Relaxed structures: YPt2InP

In YPt2InP, every In atom was replaced by Cd, Sn or Pb. Each began in the structure of YPt2InP, and the atoms and the lattice relaxed within its symmetry.

YPt2CdP (P4/nmm), held on the lattice of YPt2InP, relaxed in PBEsol (VASP):
{"group": "P4/nmm", "origin": 2, "cell": {"a": 4.374, "c": 10.003}, "sites": [["Cd", "2c", 0.25, 0.25, 0.8493], ["P", "2b", 0.25, 0.75, 0.5], ["Pt", "2a", 0.25, 0.75, 0], ["Pt", "2c", 0.25, 0.25, 0.5882], ["Y", "2c", 0.25, 0.25, 0.2659]]}
